Relaxed structures: K2Se3

In K2Se3, every K atom was replaced by Rb or Cs. Each began in the structure of K2Se3, and the atoms and the lattice relaxed within its symmetry.

Rb2Se3 (Cc), held on the lattice of K2Se3, relaxed in PBEsol (VASP):
{"group": "Cc", "cell": {"a": 7.477, "b": 10.489, "c": 7.461, "beta": 90.01}, "sites": [["Rb", "4a", 0.0001, 0.0896, 0.868], ["Rb", "4a", 0.5, 0.0761, 0.1548], ["Se", "4a", 0.2488, 0.1698, 0.5032], ["Se", "4a", 0.2512, 0.3303, 0.0033], ["Se", "4a", 0.4999, 0.2796, 0.8085]]}
